Relaxed structures: SnWMoS6

A uniaxial stress strained SnWMoS6 along [010]. Positive strain is tensile. Indices refer to the conventional cell of the ordered crystal (Cm). The atoms and the rest of the lattice relaxed, so that the only stress is the imposed one.

SnWMoS6 (Cm), relaxed in SCAN+rVV10 (VASP):
{"group": "Cm", "cell": {"a": 15.842, "b": 3.29, "c": 7.22, "beta": 109.35}, "sites": [["Mo", "2a", 0.1776, 0.5, 0.3521], ["S", "2a", 0.013, 0.5, 0.2753], ["S", "2a", 0.1247, 0.5, 0.9885], ["S", "2a", 0.1648, 0, 0.5865], ["S", "2a", 0.2786, 0, 0.2972], ["S", "2a", 0.3246, 0.5, 0.8961], ["S", "2a", 0.4303, 0.5, 0.6166], ["Sn", "2a", 0.0042, 0, 0.0019], ["W", "2a", 0.3196, 0, 0.6423]]}

SnWMoS6 (Cm), -1% uniaxial strain along [010], relaxed in r2SCAN+D3(BJ) (our DFT code):
{"group": "Cm", "cell": {"a": 15.82, "b": 3.259, "c": 7.215, "beta": 109.11}, "sites": [["Mo", "2a", 0.3229, 0, 0.6488], ["S", "2a", 0.069, 0, 0.3824], ["S", "2a", 0.1751, 0, 0.1009], ["S", "2a", 0.221, 0.5, 0.7022], ["S", "2a", 0.3361, 0.5, 0.4132], ["S", "2a", 0.3746, 0, 0.013], ["S", "2a", 0.4881, 0, 0.7272], ["Sn", "2a", 0.4951, 0.5, 0.9997], ["W", "2a", 0.1807, 0.5, 0.3561]]}

SnWMoS6 (Cm), -1% uniaxial strain along [010], relaxed in rVV10 (our DFT code):
{"group": "Cm", "cell": {"a": 16.059, "b": 3.315, "c": 7.209, "beta": 107.49}, "sites": [["Mo", "2a", 0.3238, 0, 0.6506], ["S", "2a", 0.0721, 0, 0.3906], ["S", "2a", 0.1776, 0, 0.0991], ["S", "2a", 0.221, 0.5, 0.7041], ["S", "2a", 0.3369, 0.5, 0.4096], ["S", "2a", 0.3702, 0, 0.0124], ["S", "2a", 0.4851, 0, 0.7197], ["Sn", "2a", 0.4935, 0.5, 0.0024], ["W", "2a", 0.1825, 0.5, 0.3551]]}

SnWMoS6 (Cm), -1% uniaxial strain along [010], relaxed in SCAN+rVV10 (VASP):
{"group": "Cm", "cell": {"a": 15.838, "b": 3.257, "c": 7.25, "beta": 109.34}, "sites": [["Mo", "2a", 0.1774, 0.5, 0.3515], ["S", "2a", 0.0126, 0.5, 0.2747], ["S", "2a", 0.125, 0.5, 0.9891], ["S", "2a", 0.1643, 0, 0.5858], ["S", "2a", 0.2791, 0, 0.2978], ["S", "2a", 0.3244, 0.5, 0.8957], ["S", "2a", 0.4309, 0.5, 0.6178], ["Sn", "2a", 0.0041, 0, 0.002], ["W", "2a", 0.3196, 0, 0.642]]}

SnWMoS6 (Cm), +1% uniaxial strain along [010], relaxed in r2SCAN+D3(BJ) (our DFT code):
{"group": "Cm", "cell": {"a": 15.83, "b": 3.325, "c": 7.164, "beta": 109.24}, "sites": [["Mo", "2a", 0.3225, 0, 0.648], ["S", "2a", 0.07, 0, 0.3846], ["S", "2a", 0.1747, 0, 0.1003], ["S", "2a", 0.2222, 0.5, 0.7037], ["S", "2a", 0.3353, 0.5, 0.4125], ["S", "2a", 0.3756, 0, 0.0145], ["S", "2a", 0.4873, 0, 0.7256], ["Sn", "2a", 0.4949, 0.5, 0.9987], ["W", "2a", 0.1802, 0.5, 0.3556]]}

SnWMoS6 (Cm), +1% uniaxial strain along [010], relaxed in rVV10 (our DFT code):
{"group": "Cm", "cell": {"a": 16.076, "b": 3.382, "c": 7.15, "beta": 107.55}, "sites": [["Mo", "2a", 0.3235, 0, 0.6499], ["S", "2a", 0.0733, 0, 0.3936], ["S", "2a", 0.1772, 0, 0.0987], ["S", "2a", 0.2222, 0.5, 0.7061], ["S", "2a", 0.3358, 0.5, 0.4084], ["S", "2a", 0.3711, 0, 0.0139], ["S", "2a", 0.484, 0, 0.7168], ["Sn", "2a", 0.4935, 0.5, 0.0012], ["W", "2a", 0.182, 0.5, 0.3549]]}

SnWMoS6 (Cm), +1% uniaxial strain along [010], relaxed in SCAN+rVV10 (VASP):
{"group": "Cm", "cell": {"a": 15.867, "b": 3.323, "c": 7.194, "beta": 109.44}, "sites": [["Mo", "2a", 0.3222, 0, 0.6475], ["S", "2a", 0.0703, 0, 0.3847], ["S", "2a", 0.175, 0, 0.1035], ["S", "2a", 0.2222, 0.5, 0.7039], ["S", "2a", 0.3345, 0.5, 0.4127], ["S", "2a", 0.376, 0, 0.0126], ["S", "2a", 0.4866, 0, 0.7236], ["Sn", "2a", 0.4957, 0.5, 0.9975], ["W", "2a", 0.1801, 0.5, 0.3576]]}

SnWMoS6 (Cm), +2% uniaxial strain along [010], relaxed in r2SCAN+D3(BJ) (our DFT code):
{"group": "Cm", "cell": {"a": 15.838, "b": 3.358, "c": 7.135, "beta": 109.3}, "sites": [["Mo", "2a", 0.3223, 0, 0.6476], ["S", "2a", 0.0706, 0, 0.386], ["S", "2a", 0.1745, 0, 0.0999], ["S", "2a", 0.2228, 0.5, 0.7045], ["S", "2a", 0.3348, 0.5, 0.412], ["S", "2a", 0.376, 0, 0.0153], ["S", "2a", 0.4868, 0, 0.7245], ["Sn", "2a", 0.4948, 0.5, 0.9983], ["W", "2a", 0.18, 0.5, 0.3553]]}

SnWMoS6 (Cm), +2% uniaxial strain along [010], relaxed in rVV10 (our DFT code):
{"group": "Cm", "cell": {"a": 16.088, "b": 3.415, "c": 7.118, "beta": 107.57}, "sites": [["Mo", "2a", 0.3234, 0, 0.6497], ["S", "2a", 0.074, 0, 0.3954], ["S", "2a", 0.177, 0, 0.0984], ["S", "2a", 0.2229, 0.5, 0.7072], ["S", "2a", 0.3352, 0.5, 0.4077], ["S", "2a", 0.3716, 0, 0.0146], ["S", "2a", 0.4834, 0, 0.715], ["Sn", "2a", 0.4935, 0.5, 0.0006], ["W", "2a", 0.1818, 0.5, 0.3549]]}

SnWMoS6 (Cm), +2% uniaxial strain along [010], relaxed in SCAN+rVV10 (VASP):
{"group": "Cm", "cell": {"a": 15.928, "b": 3.355, "c": 7.149, "beta": 109.59}, "sites": [["Mo", "2a", 0.3222, 0, 0.647], ["S", "2a", 0.0716, 0, 0.3871], ["S", "2a", 0.1741, 0, 0.1016], ["S", "2a", 0.2235, 0.5, 0.7051], ["S", "2a", 0.3335, 0.5, 0.4109], ["S", "2a", 0.3766, 0, 0.0143], ["S", "2a", 0.4858, 0, 0.7227], ["Sn", "2a", 0.4953, 0.5, 0.9981], ["W", "2a", 0.1801, 0.5, 0.3567]]}

SnWMoS6 (Cm), +2% uniaxial strain along [010], other dimensions held, relaxed in r2SCAN+D3(BJ) (our DFT code):
{"group": "Cm", "cell": {"a": 15.822, "b": 3.358, "c": 7.192, "beta": 109.18}, "sites": [["Mo", "2a", 0.3225, 0, 0.6477], ["S", "2a", 0.07, 0, 0.3846], ["S", "2a", 0.175, 0, 0.1028], ["S", "2a", 0.2223, 0.5, 0.7027], ["S", "2a", 0.3351, 0.5, 0.4138], ["S", "2a", 0.3756, 0, 0.0126], ["S", "2a", 0.4871, 0, 0.7253], ["Sn", "2a", 0.495, 0.5, 0.9976], ["W", "2a", 0.18, 0.5, 0.3562]]}

SnWMoS6 (Cm), +2% uniaxial strain along [010], other dimensions held, relaxed in rVV10 (our DFT code):
{"group": "Cm", "cell": {"a": 16.069, "b": 3.415, "c": 7.18, "beta": 107.52}, "sites": [["Mo", "2a", 0.3236, 0, 0.65], ["S", "2a", 0.0734, 0, 0.3941], ["S", "2a", 0.1777, 0, 0.1017], ["S", "2a", 0.2224, 0.5, 0.7053], ["S", "2a", 0.3354, 0.5, 0.4099], ["S", "2a", 0.3711, 0, 0.0116], ["S", "2a", 0.4837, 0, 0.7156], ["Sn", "2a", 0.4937, 0.5, 0.9994], ["W", "2a", 0.1816, 0.5, 0.3559]]}

SnWMoS6 (Cm), +2% uniaxial strain along [010], other dimensions held, relaxed in SCAN+rVV10 (VASP):
{"group": "Cm", "cell": {"a": 15.848, "b": 3.355, "c": 7.225, "beta": 109.4}, "sites": [["Mo", "2a", 0.3221, 0, 0.6471], ["S", "2a", 0.0704, 0, 0.3844], ["S", "2a", 0.1756, 0, 0.1058], ["S", "2a", 0.2222, 0.5, 0.7024], ["S", "2a", 0.3347, 0.5, 0.4146], ["S", "2a", 0.3755, 0, 0.0102], ["S", "2a", 0.4866, 0, 0.7243], ["Sn", "2a", 0.4955, 0.5, 0.9969], ["W", "2a", 0.1801, 0.5, 0.3578]]}
